Relaxed structures: Ga5AlAs6

In Ga5AlAs6, one Ga atom in 15 (site 5 of 5) was replaced by Hg or Pb. All runs used one cell of 36 atoms, in which the atoms and the lattice relaxed.

Ga5AlAs6 (P3m1), relaxed in PBE+D3(BJ) (GPAW):
{"group": "P3m1", "cell": {"a": 4.013, "c": 19.862}, "sites": [["Al", "1c", "2/3", "1/3", 0.9996], ["As", "1b", "1/3", "2/3", 0.291], ["As", "1b", "1/3", "2/3", 0.6248], ["As", "1b", "1/3", "2/3", 0.9587], ["As", "1c", "2/3", "1/3", 0.1237], ["As", "1c", "2/3", "1/3", 0.4578], ["As", "1c", "2/3", "1/3", 0.7917], ["Ga", "1b", "1/3", "2/3", 0.1664], ["Ga", "1b", "1/3", "2/3", 0.5001], ["Ga", "1b", "1/3", "2/3", 0.834], ["Ga", "1c", "2/3", "1/3", 0.3332], ["Ga", "1c", "2/3", "1/3", 0.667]]}

Hg substituting for Ga (site 5 of 5) in Ga5AlAs6 (P3m1), 1 in 15, relaxed in r2SCAN (VASP):
{"group": "P31m", "cell": {"a": 6.939, "c": 19.862}, "sites": [["Al", "3c", 0, 0.3349, 0.9995], ["As", "1a", 0, 0, 0.0338], ["As", "1a", 0, 0, 0.3741], ["As", "1a", 0, 0, 0.7096], ["As", "2b", "1/3", "2/3", 0.0423], ["As", "2b", "1/3", "2/3", 0.378], ["As", "2b", "1/3", "2/3", 0.7075], ["As", "3c", 0, 0.3317, 0.5425], ["As", "3c", 0, 0.3362, 0.8743], ["As", "3c", 0, 0.3503, 0.2115], ["Ga", "1a", 0, 0, 0.4982], ["Ga", "1a", 0, 0, 0.8343], ["Ga", "2b", "1/3", "2/3", 0.1672], ["Ga", "2b", "1/3", "2/3", 0.5014], ["Ga", "2b", "1/3", "2/3", 0.8316], ["Ga", "3c", 0, 0.3315, 0.6663], ["Ga", "3c", 0, 0.3378, 0.3343], ["Hg", "1a", 0, 0, 0.165]]}

Hg substituting for Ga (site 5 of 5) in Ga5AlAs6 (P3m1), 1 in 15, relaxed in PBE (VASP):
{"group": "P31m", "cell": {"a": 7.032, "c": 20.116}, "sites": [["Al", "3c", 0, 0.3349, 0.9996], ["As", "1a", 0, 0, 0.0336], ["As", "1a", 0, 0, 0.3738], ["As", "1a", 0, 0, 0.7099], ["As", "2b", "1/3", "2/3", 0.042], ["As", "2b", "1/3", "2/3", 0.3778], ["As", "2b", "1/3", "2/3", 0.7078], ["As", "3c", 0, 0.3316, 0.5425], ["As", "3c", 0, 0.3362, 0.8747], ["As", "3c", 0, 0.3493, 0.211], ["Ga", "1a", 0, 0, 0.4981], ["Ga", "1a", 0, 0, 0.8348], ["Ga", "2b", "1/3", "2/3", 0.1672], ["Ga", "2b", "1/3", "2/3", 0.5013], ["Ga", "2b", "1/3", "2/3", 0.832], ["Ga", "3c", 0, 0.3317, 0.6665], ["Ga", "3c", 0, 0.338, 0.334], ["Hg", "1a", 0, 0, 0.1647]]}

Hg substituting for Ga (site 5 of 5) in Ga5AlAs6 (P3m1), 1 in 15, relaxed in PBE+D3(BJ) (GPAW):
{"group": "P31m", "cell": {"a": 6.969, "c": 19.955}, "sites": [["Al", "3c", 0, 0.6648, 0.0004], ["As", "1a", 0, 0, 0.2896], ["As", "1a", 0, 0, 0.6263], ["As", "1a", 0, 0, 0.9666], ["As", "2b", "1/3", "2/3", 0.2921], ["As", "2b", "1/3", "2/3", 0.6221], ["As", "2b", "1/3", "2/3", 0.9582], ["As", "3c", 0, 0.6515, 0.7891], ["As", "3c", 0, 0.6636, 0.1249], ["As", "3c", 0, 0.6687, 0.4573], ["Ga", "1a", 0, 0, 0.1648], ["Ga", "1a", 0, 0, 0.5022], ["Ga", "2b", "1/3", "2/3", 0.168], ["Ga", "2b", "1/3", "2/3", 0.4985], ["Ga", "2b", "1/3", "2/3", 0.8333], ["Ga", "3c", 0, 0.662, 0.6661], ["Ga", "3c", 0, 0.6687, 0.3334], ["Hg", "1a", 0, 0, 0.8359]]}

Pb substituting for Ga (site 5 of 5) in Ga5AlAs6 (P3m1), 1 in 15, relaxed in r2SCAN (VASP):
{"group": "P31m", "cell": {"a": 6.99, "c": 19.886}, "sites": [["Al", "3c", 0, 0.6619, 0.003], ["As", "1a", 0, 0, 0.291], ["As", "1a", 0, 0, 0.6263], ["As", "1a", 0, 0, 0.9702], ["As", "2b", "1/3", "2/3", 0.2933], ["As", "2b", "1/3", "2/3", 0.6208], ["As", "2b", "1/3", "2/3", 0.9591], ["As", "3c", 0, 0.6308, 0.7863], ["As", "3c", 0, 0.6638, 0.1269], ["As", "3c", 0, 0.6686, 0.4576], ["Ga", "1a", 0, 0, 0.1668], ["Ga", "1a", 0, 0, 0.5007], ["Ga", "2b", "1/3", "2/3", 0.1696], ["Ga", "2b", "1/3", "2/3", 0.497], ["Ga", "2b", "1/3", "2/3", 0.8348], ["Ga", "3c", 0, 0.6607, 0.6622], ["Ga", "3c", 0, 0.6686, 0.3335], ["Pb", "1a", 0, 0, 0.8315]]}

Pb substituting for Ga (site 5 of 5) in Ga5AlAs6 (P3m1), 1 in 15, relaxed in PBE (VASP):
{"group": "P31m", "cell": {"a": 7.093, "c": 20.108}, "sites": [["Al", "3c", 0, 0.6623, 0.9969], ["As", "1a", 0, 0, 0.0308], ["As", "1a", 0, 0, 0.3739], ["As", "1a", 0, 0, 0.7088], ["As", "2b", "1/3", "2/3", 0.0399], ["As", "2b", "1/3", "2/3", 0.3789], ["As", "2b", "1/3", "2/3", 0.707], ["As", "3c", 0, 0.6319, 0.2129], ["As", "3c", 0, 0.6643, 0.8732], ["As", "3c", 0, 0.6683, 0.5425], ["Ga", "1a", 0, 0, 0.5001], ["Ga", "1a", 0, 0, 0.8332], ["Ga", "2b", "1/3", "2/3", 0.1642], ["Ga", "2b", "1/3", "2/3", 0.5034], ["Ga", "2b", "1/3", "2/3", 0.831], ["Ga", "3c", 0, 0.6612, 0.338], ["Ga", "3c", 0, 0.6682, 0.6671], ["Pb", "1a", 0, 0, 0.1689]]}

Pb substituting for Ga (site 5 of 5) in Ga5AlAs6 (P3m1), 1 in 15, relaxed in PBE+D3(BJ) (GPAW):
{"group": "P31m", "cell": {"a": 7.024, "c": 19.953}, "sites": [["Al", "3c", 0, 0.3377, 0.003], ["As", "1a", 0, 0, 0.2907], ["As", "1a", 0, 0, 0.6265], ["As", "1a", 0, 0, 0.9692], ["As", "2b", "1/3", "2/3", 0.2929], ["As", "2b", "1/3", "2/3", 0.6211], ["As", "2b", "1/3", "2/3", 0.9603], ["As", "3c", 0, 0.3313, 0.4575], ["As", "3c", 0, 0.3358, 0.1264], ["As", "3c", 0, 0.3671, 0.7869], ["Ga", "1a", 0, 0, 0.1663], ["Ga", "1a", 0, 0, 0.5007], ["Ga", "2b", "1/3", "2/3", 0.1689], ["Ga", "2b", "1/3", "2/3", 0.4968], ["Ga", "2b", "1/3", "2/3", 0.8362], ["Ga", "3c", 0, 0.3314, 0.333], ["Ga", "3c", 0, 0.3388, 0.6622], ["Pb", "1a", 0, 0, 0.8313]]}
